Relaxed structures: Pb5S4Te

Films of Pb5S4Te with (11-20) faces were cut to different thicknesses. Each has the bulk's composition, and bare surfaces. Indices refer to the conventional cell of the ordered crystal (R-3m). On the cubic axes of the simpler crystal in which S and Te aren't told apart, (11-20) is of the type {110}. The in-plane lattice was held at the bulk's, and all atoms relaxed.

The (11-20) surface of Pb5S4Te (R-3m), 4.3 Å film, relaxed in PBE (Quantum ESPRESSO):
20
Lattice="17.8303 -0.0008 0 -1.047 7.4111 0 0 0 15.1619" pbc="T T F"
Te 8.915 0 6.337
Pb 14.266 0.637 6.552
Pb -0.523 3.706 6.557
Pb 2.517 6.774 6.552
Pb 6.637 2.427 6.671
Pb 10.146 4.983 6.671
S 1.525 1.528 6.922
S 12.221 2.85 6.902
S 4.563 4.561 6.902
S 15.258 5.882 6.922
S 15.781 2.177 8.24
S 1.002 5.234 8.24
S 5.086 0.855 8.26
S 11.697 6.555 8.26
Pb 10.67 1.277 8.49
Pb 6.114 6.133 8.49
Pb 0 0 8.605
Pb 3.041 3.068 8.609
Pb 13.743 4.342 8.609
Te 8.392 3.705 8.825

The (11-20) surface of Pb5S4Te (R-3m), 6.5 Å film, relaxed in PBE (Quantum ESPRESSO):
30
Lattice="17.8303 -0.0008 0 -1.047 7.4111 0 0 0 17.3237" pbc="T T F"
Te 8.915 0 6.306
Pb 6.462 2.31 6.547
Pb 10.322 5.1 6.547
Pb 14.486 0.333 6.633
S 1.497 1.511 6.624
S 15.287 5.899 6.624
Pb 2.298 7.078 6.633
S 12.013 3.056 6.657
S 4.771 4.354 6.657
Pb -0.523 3.706 6.751
Pb 0 0 8.662
S 4.933 0.771 8.662
Pb 10.558 1.36 8.662
S 15.842 2.192 8.662
Pb 3.235 3.226 8.662
Te 8.392 3.705 8.662
Pb 13.549 4.185 8.662
S 0.941 5.219 8.662
Pb 6.226 6.05 8.662
S 11.851 6.639 8.662
Pb -0.523 3.706 10.573
Pb 14.486 0.333 10.69
S 1.497 1.511 10.7
S 12.013 3.056 10.666
S 4.771 4.354 10.666
S 15.287 5.899 10.7
Pb 2.298 7.078 10.69
Pb 6.462 2.31 10.776
Pb 10.322 5.1 10.776
Te 8.915 0 11.018

The (11-20) surface of Pb5S4Te (R-3m), 8.6 Å film, relaxed in PBE (Quantum ESPRESSO):
40
Lattice="17.8303 -0.0008 0 -1.047 7.4111 0 0 0 19.4856" pbc="T T F"
Te 8.915 0 6.096
Pb 14.305 0.657 6.52
Pb 6.512 2.35 6.45
Pb -0.523 3.706 6.542
Pb 10.272 5.06 6.45
Pb 2.478 6.753 6.52
S 12.259 2.927 6.654
S 4.524 4.483 6.654
S 1.521 1.509 6.762
S 15.262 5.901 6.762
S 5.101 0.807 8.236
S 11.683 6.603 8.236
Pb 10.636 1.346 8.255
S 15.783 2.198 8.274
S 1.001 5.212 8.274
Pb 6.147 6.064 8.255
Pb 0 0 8.517
Pb 3.073 3.023 8.487
Te 8.392 3.705 8.467
Pb 13.711 4.387 8.487
Te 8.915 0 11.019
Pb 14.234 0.681 10.999
Pb -0.523 3.706 10.969
Pb 2.549 6.729 10.999
S 1.524 1.507 11.212
Pb 6.671 2.358 11.23
S 12.206 2.897 11.249
S 4.577 4.513 11.249
Pb 10.113 5.052 11.23
S 15.259 5.904 11.212
S 15.785 2.196 12.723
S 0.998 5.215 12.723
S 5.048 0.778 12.831
S 11.736 6.633 12.831
Pb 0 0 12.944
Pb 10.795 1.355 13.036
Pb 3.002 3.048 12.966
Pb 13.782 4.362 12.966
Pb 5.988 6.055 13.036
Te 8.392 3.705 13.39
